Relaxed structures: Ga4Sb3P

In Ga4Sb3P, every Ga atom was replaced by Al or In. Each began in the structure of Ga4Sb3P, and the atoms and the lattice relaxed within its symmetry.

Ga4Sb3P (P-43m), relaxed in optB88-vdW (SIESTA):
{"group": "P-43m", "cell": {"a": 6.071}, "sites": [["Ga", "4e", 0.2634, 0.2634, 0.7366], ["P", "1b", 0.5, 0.5, 0.5], ["Sb", "3d", 0, 0, 0.5]]}

Al4Sb3P (P-43m), relaxed in optB88-vdW (SIESTA):
{"group": "P-43m", "cell": {"a": 6.067}, "sites": [["Al", "4e", 0.264, 0.264, 0.736], ["P", "1b", 0.5, 0.5, 0.5], ["Sb", "3d", 0, 0, 0.5]]}

In4Sb3P (P-43m), relaxed in optB88-vdW (SIESTA):
{"group": "P-43m", "cell": {"a": 6.48}, "sites": [["In", "4e", 0.2626, 0.2626, 0.7374], ["P", "1b", 0.5, 0.5, 0.5], ["Sb", "3d", 0, 0, 0.5]]}

Al4Sb3P (P-43m), held on the lattice of Ga4Sb3P, relaxed in PBEsol (VASP):
{"group": "P-43m", "cell": {"a": 5.942}, "sites": [["Al", "4e", 0.2651, 0.2651, 0.7349], ["P", "1b", 0.5, 0.5, 0.5], ["Sb", "3d", 0, 0, 0.5]]}

Al4Sb3P (P-43m), held on the lattice of Ga4Sb3P, relaxed in r2SCAN (VASP):
{"group": "P-43m", "cell": {"a": 5.964}, "sites": [["Al", "4e", 0.2649, 0.2649, 0.7351], ["P", "1b", 0.5, 0.5, 0.5], ["Sb", "3d", 0, 0, 0.5]]}

Al4Sb3P (P-43m), held on the lattice of Ga4Sb3P, relaxed in optB88-vdW (SIESTA):
{"group": "P-43m", "cell": {"a": 6.071}, "sites": [["Al", "4e", 0.264, 0.264, 0.736], ["P", "1b", 0.5, 0.5, 0.5], ["Sb", "3d", 0, 0, 0.5]]}
